Cubic TaTiW2 from first principles

TaTiW2 was built from TaNbW2 (Fm-3m) by replacing Nb by Ti, then rearranging the Ti and Ta atoms into a pattern of space group Pm-3m.

Method
Structure relaxed by r2SCAN in the program VASP. Relaxed separately: PBEsol (GPAW) and the machine-learned potential PET-OMat-S.

Computing times, on virtual CPUs of a shared Intel Xeon server
Method | k-points | One run
r2SCAN (VASP) | 5×5×5 | not given
r2SCAN (GPAW) | 5×5×5 | 24 min on 8 CPUs
PBEsol (GPAW) | 5×5×5 | 3.5 min on 4 CPUs
TPSS (VASP) | 5×5×5 | not given
PET-OMat-S | n/a | under 1 s on 1 CPU
One run is the wall time to compute the 16-atom cell from scratch, at fixed geometry with those k-points, plus any analysis of its bands, orbitals and charges, which differs between methods.

The density of states is a broadened average over interpolated bands, and can be 20% or more from the value at the Fermi level itself. The k-mesh alone can make changes of about 3% in the density of states, so its trend here is hardly resolved.

Structure
The crystal is cubic (Pm-3m). Its primitive cell in extended XYZ format, in Å:
16
Lattice="-6.4052 0 0 0 0 6.4052 0 6.4052 0" pbc="T T T"
Ti -3.203 3.203 3.203
Ti -3.203 0 0
Ti 0 0 3.203
Ti -3.203 0 3.203
Ta 0 3.203 0
Ta 0 0 0
Ta 0 3.203 3.203
Ta -3.203 3.203 0
W -4.801 1.598 1.604
W -4.801 4.807 4.801
W -1.604 4.807 1.604
W -1.604 1.598 4.801
W -1.604 4.807 4.801
W -1.604 1.598 1.604
W -4.801 1.598 4.801
W -4.801 4.807 1.604

Stability
At 0 K, PET-OMat-S finds no imaginary vibration at the zone centre. In r2SCAN another ordering, of space group Fm-3m, lies 11 meV/atom lower.

Properties
Formation energy (eV/atom): r2SCAN gives 0.020, PBEsol gives −0.001, PET-OMat-S gives 0.002
Volume per atom (Å³): r2SCAN gives 16.42, PBEsol gives 16.06, PET-OMat-S gives 16.59
Bulk modulus (GPa): PET-OMat-S gives 201
Density of states within 0.4 eV of E_F (states/eV per atom): r2SCAN gives 1.14, PBEsol gives 1.14

It has no band gap in r2SCAN, and the states at the Fermi level are mainly W d and Ti d.